CaMg5Se6 (Cm)

This crystal was built from MgSe (F-43m) by replacing 16.7% of the Mg by Ca in an ordered pattern.

The geometry is from r2SCAN (our DFT code, 500 eV cutoff) under symmetry constraints. Single-point runs followed with the hybrid HSE06 (our DFT code). Values from PBEsol (our DFT code) follow a separate relaxation.

Computing times, on virtual CPUs of a shared Intel Xeon server
Method | k-points | One run
r2SCAN (our DFT code) | 4×4×4 | 3.3 min on 2 CPUs
PBEsol (our DFT code) | 4×4×4 | 2.6 min on 1 CPU
r2SCAN+rVV10 (VASP) | 4×4×4 | not given
rMS-RPBEl (VASP) | 4×4×4 | not given
r2SCANh (VASP) | 2×2×2 | not given
HSE06 (our DFT code) | 2×2×2 | 1.7 min on 1 CPU
One run is the wall time to compute the 12-atom cell from scratch, at fixed geometry with those k-points, plus any analysis of its bands, orbitals and charges, which differs between methods.

data_CaMg5Se6
_symmetry_space_group_name_H-M 'Cm'
_symmetry_Int_Tables_number 8
_cell_length_a 7.396
_cell_length_b 12.871
_cell_length_c 7.389
_cell_angle_alpha 90
_cell_angle_beta 109.36
_cell_angle_gamma 90
loop_
_atom_site_label
_atom_site_fract_x
_atom_site_fract_y
_atom_site_fract_z
Ca1 0.997 0 0.003
Mg1 0.5039 0 0.4994
Mg2 0.0004 0.1712 0.5001
Mg3 0.4987 0.1657 0.9997
Se1 0.3974 0 0.1313
Se2 0.8735 0 0.6004
Se3 0.3756 0.1645 0.6267
Se4 0.3644 0.3197 0.1315

Ca has 4 Se at 2.79 to 2.81 Å; Mg has 4 Se at 2.55 to 2.62 Å.

At 0 K, r2SCAN finds no imaginary vibration at the zone centre. Its r2SCAN energy of mixing from MgSe and CaSe in the F-43m structure is +16 meV/atom.

Band gap (eV): r2SCAN gives 3.30, HSE06 gives 3.62, PBEsol gives 2.55
Formation energy (eV/atom): r2SCAN gives −1.543, PBEsol gives −1.286
Volume per atom (Å³): r2SCAN gives 27.65, PBEsol gives 27.41
Mean static permittivity: r2SCAN gives 6.7, PBEsol gives 7.2
Bulk modulus (GPa): PBEsol gives 45
Harmonic-mean electron mass (m_e): r2SCAN gives 0.229

In r2SCAN the gap is direct in this ordered cell; the valence edge is mainly Se p; the conduction edge is mainly Mg s and Se s.